Relaxed structures: InAl2N2As

Films of InAl2N2As with (11-20) faces were cut to different thicknesses. Each has the bulk's composition, and bare surfaces. Indices refer to the conventional cell of the ordered crystal (P3m1). The in-plane lattice was held at the bulk's, and all atoms relaxed.

InAl2N2As (P3m1), relaxed in r2SCAN+D3(BJ):
{"group": "P3m1", "cell": {"a": 3.499, "c": 8.857}, "sites": [["Al", "1b", "1/3", "2/3", 0.6968], ["Al", "1c", "2/3", "1/3", 0.2943], ["As", "1b", "1/3", "2/3", 0.4235], ["In", "1a", 0, 0, 0.9992], ["N", "1a", 0, 0, 0.7516], ["N", "1c", "2/3", "1/3", 0.0846]]}

The (11-20) surface of InAl2N2As (P3m1), 3.5 Å film, relaxed in PBEsol:
12
Lattice="8.9406 0 0 0 6.0505 0 0 0 14.7477" pbc="T T F"
As 5.117 0.912 5.914
N 7.939 4.824 6.634
N 2.165 2.85 7.023
Al 6.198 5.109 7.035
Al 3.033 1.272 7.109
In 0.134 3.184 7.062
Al 3.033 4.297 7.638
In 0.134 0.159 7.686
Al 6.198 2.084 7.713
N 2.165 5.876 7.725
N 7.939 1.799 8.113
As 5.117 3.937 8.834

The (11-20) surface of InAl2N2As (P3m1), 3.5 Å film, relaxed in r2SCAN+D3(BJ):
12
Lattice="8.8571 0 0 0 6.0603 0 0 0 14.7477" pbc="T T F"
As 5.085 0.946 5.923
N 7.865 4.838 6.624
N 2.152 2.833 7.042
In 0.124 3.185 7.036
Al 6.133 5.128 7.001
Al 2.997 1.251 7.084
In 0.124 0.155 7.712
Al 6.133 2.098 7.747
Al 2.997 4.281 7.663
N 2.152 5.863 7.706
N 7.865 1.808 8.124
As 5.085 3.976 8.825

The (11-20) surface of InAl2N2As (P3m1), 5.2 Å film, relaxed in PBEsol:
18
Lattice="8.9406 0 0 0 6.0505 0 0 0 16.4954" pbc="T T F"
As 5.211 1.165 5.955
N 8.14 4.981 6.491
Al 6.333 5.183 6.545
In 0.054 3.111 6.675
N 2.12 2.838 6.779
Al 2.916 1.186 6.888
Al 6.13 1.787 8.248
N 8.027 1.891 8.248
Al 2.668 3.956 8.248
As 5.122 3.971 8.248
In 0.006 6.005 8.248
N 2.262 5.965 8.248
Al 2.916 1.186 9.608
N 2.12 2.838 9.717
In 0.054 3.111 9.82
N 8.14 4.981 10.004
Al 6.333 5.183 9.95
As 5.211 1.165 10.541

The (11-20) surface of InAl2N2As (P3m1), 5.2 Å film, relaxed in r2SCAN+D3(BJ):
18
Lattice="8.8571 0 0 0 6.0603 0 0 0 16.4954" pbc="T T F"
As 5.159 1.156 5.953
N 8.061 4.986 6.494
Al 6.267 5.195 6.531
In 0.046 3.11 6.663
N 2.107 2.836 6.792
Al 2.886 1.184 6.881
Al 6.065 1.815 8.248
N 7.947 1.896 8.248
Al 2.659 3.961 8.248
As 5.09 3.996 8.248
In 0.004 6.017 8.248
N 2.251 5.984 8.248
Al 2.886 1.184 9.615
N 2.107 2.836 9.703
In 0.046 3.11 9.833
N 8.061 4.986 10.002
Al 6.267 5.195 9.965
As 5.159 1.156 10.542

The (11-20) surface of InAl2N2As (P3m1), 7.0 Å film, relaxed in PBEsol:
24
Lattice="8.9406 0 0 0 6.0505 0 0 0 18.2431" pbc="T T F"
As 5.191 1.17 5.836
N 8.116 4.967 6.484
Al 6.311 5.22 6.52
In 0.105 3.142 6.739
N 2.142 2.829 6.976
Al 3 1.207 7.065
Al 6.207 1.875 8.009
N 8.084 1.924 8.224
As 5.143 4.014 8.222
In 8.911 5.997 8.185
Al 2.687 4.023 8.29
N 2.216 5.984 8.26
Al 2.687 0.997 9.953
As 5.143 0.989 10.021
N 2.216 2.958 9.983
N 8.084 4.949 10.019
In 8.911 2.972 10.058
Al 6.207 4.901 10.234
Al 3 4.232 11.178
N 2.142 5.855 11.267
In 0.105 0.116 11.504
Al 6.311 2.195 11.723
N 8.116 1.942 11.759
As 5.191 4.196 12.407

The (11-20) surface of InAl2N2As (P3m1), 7.0 Å film, relaxed in r2SCAN+D3(BJ):
24
Lattice="8.8571 0 0 0 6.0603 0 0 0 18.2431" pbc="T T F"
As 5.133 1.162 5.842
N 8.041 4.98 6.48
Al 6.248 5.235 6.504
In 0.094 3.144 6.72
Al 2.956 1.199 7.049
N 2.124 2.825 6.991
Al 6.138 1.892 8.014
N 8.006 1.929 8.221
As 5.115 4.03 8.209
In 8.826 6.008 8.188
Al 2.681 4.025 8.283
N 2.208 5.994 8.259
Al 2.681 0.995 9.96
As 5.115 1 10.034
N 2.208 2.964 9.984
N 8.006 4.959 10.022
In 8.826 2.978 10.056
Al 6.138 4.922 10.229
Al 2.956 4.229 11.195
N 2.124 5.855 11.252
In 0.094 0.114 11.523
Al 6.248 2.205 11.739
N 8.041 1.95 11.763
As 5.133 4.192 12.401

The (11-20) surface of InAl2N2As (P3m1), 8.7 Å film, relaxed in PBEsol:
30
Lattice="8.9406 0 0 0 6.0505 0 0 0 19.9907" pbc="T T F"
As 5.166 1.181 5.815
Al 6.367 5.249 6.428
N 8.172 4.989 6.453
In 0.143 3.153 6.718
N 2.164 2.816 7.039
Al 3.027 1.198 7.146
Al 6.191 1.901 7.969
As 5.15 4.047 8.08
N 8.065 1.926 8.193
In 8.93 6.008 8.187
Al 2.688 4 8.396
N 2.221 5.98 8.386
Al 2.634 0.992 9.995
As 5.123 1.053 9.995
In 8.827 2.936 9.995
N 2.15 2.999 9.995
Al 6.285 4.979 9.995
N 8.17 5.004 9.995
Al 2.688 4 11.595
N 2.221 5.98 11.605
N 8.065 1.926 11.798
In 8.93 6.008 11.804
As 5.15 4.047 11.911
Al 6.191 1.901 12.022
Al 3.027 1.198 12.845
N 2.164 2.816 12.951
In 0.143 3.153 13.272
N 8.172 4.989 13.538
Al 6.367 5.249 13.563
As 5.166 1.181 14.175

The (11-20) surface of InAl2N2As (P3m1), 8.7 Å film, relaxed in r2SCAN+D3(BJ):
30
Lattice="8.8571 0 0 0 6.0603 0 0 0 19.9907" pbc="T T F"
As 5.105 1.17 5.816
Al 6.294 5.261 6.417
N 8.09 5.004 6.451
In 0.132 3.162 6.704
Al 2.978 1.19 7.125
N 2.141 2.813 7.053
Al 6.121 1.918 7.97
As 5.118 4.058 8.075
N 7.987 1.933 8.19
In 8.844 6.022 8.189
Al 2.681 3.999 8.394
N 2.212 5.993 8.386
Al 2.642 0.983 9.995
As 5.103 1.05 9.995
In 8.749 2.94 9.995
N 2.15 3.006 9.995
Al 6.214 4.991 9.995
N 8.091 5.009 9.995
Al 2.681 3.999 11.597
N 2.212 5.993 11.604
N 7.987 1.933 11.801
In 8.844 6.022 11.802
As 5.118 4.058 11.916
Al 6.121 1.918 12.02
Al 2.978 1.19 12.865
N 2.141 2.813 12.937
In 0.132 3.162 13.286
N 8.09 5.004 13.54
Al 6.294 5.261 13.574
As 5.105 1.17 14.175
